Crystal record: Hf4WN5 (I4/mmm)

Hf4WN5 was modelled from Hf4NbN5 (I4/mmm; itself made from HfN by substitution) by replacing Nb by W.

Structure relaxed by PBE in the program VASP. Relaxed separately: the machine-learned potential PET-MAD-S 1.6.

Computing times, on virtual CPUs of a shared server
Method | k-points | One run
PBE (VASP) | 9×9×9 | 4 min on 2 CPUs
LAK (VASP) | 9×9×9 | 4.3 min on 8 CPUs
PET-MAD-S 1.6 | n/a | under 1 s on 1 CPU
One run is the wall time to compute the 10-atom cell from scratch, at fixed geometry with those k-points, plus any analysis of its bands, orbitals and charges, which differs between methods.

A machine-learned potential finds that this structure, once disturbed, distorts and gains at least 27 meV per atom. The density of states is a broadened average over interpolated bands, and can be 20% or more from the value at the Fermi level itself.

Formation energy (eV/atom): PBE gives −1.367, PET-MAD-S 1.6 gives −1.483
Volume per atom (Å³): PBE gives 11.38, PET-MAD-S 1.6 gives 11.33
Density of states at E_F (states/eV per atom): PBE gives 0.35

It has no band gap in PBE, and the states at the Fermi level are mainly W d and Hf d. With 12×12×12 k-points in place of 9×9×9, PBE gives a density of states at E_F of 0.38 states/eV per atom.

At 0 K, PET-MAD-S 1.6 finds it unstable against strain.

The crystal is tetragonal (I4/mmm). Its primitive cell in fractional coordinates:
a, b, c = 3.176, 3.176, 11.508 Å; α, β, γ = 97.93°, 82.07°, 90°
N 0.5 0.5 0
N 0.8996 0.1004 0.2008
N 0.3026 0.6974 0.3948
N 0.6974 0.3026 0.6052
N 0.1004 0.8996 0.7992
W 0 0 0
Hf 0.5958 0.4042 0.8085
Hf 0.4042 0.5958 0.1915
Hf 0.7989 0.2011 0.4022
Hf 0.2011 0.7989 0.5978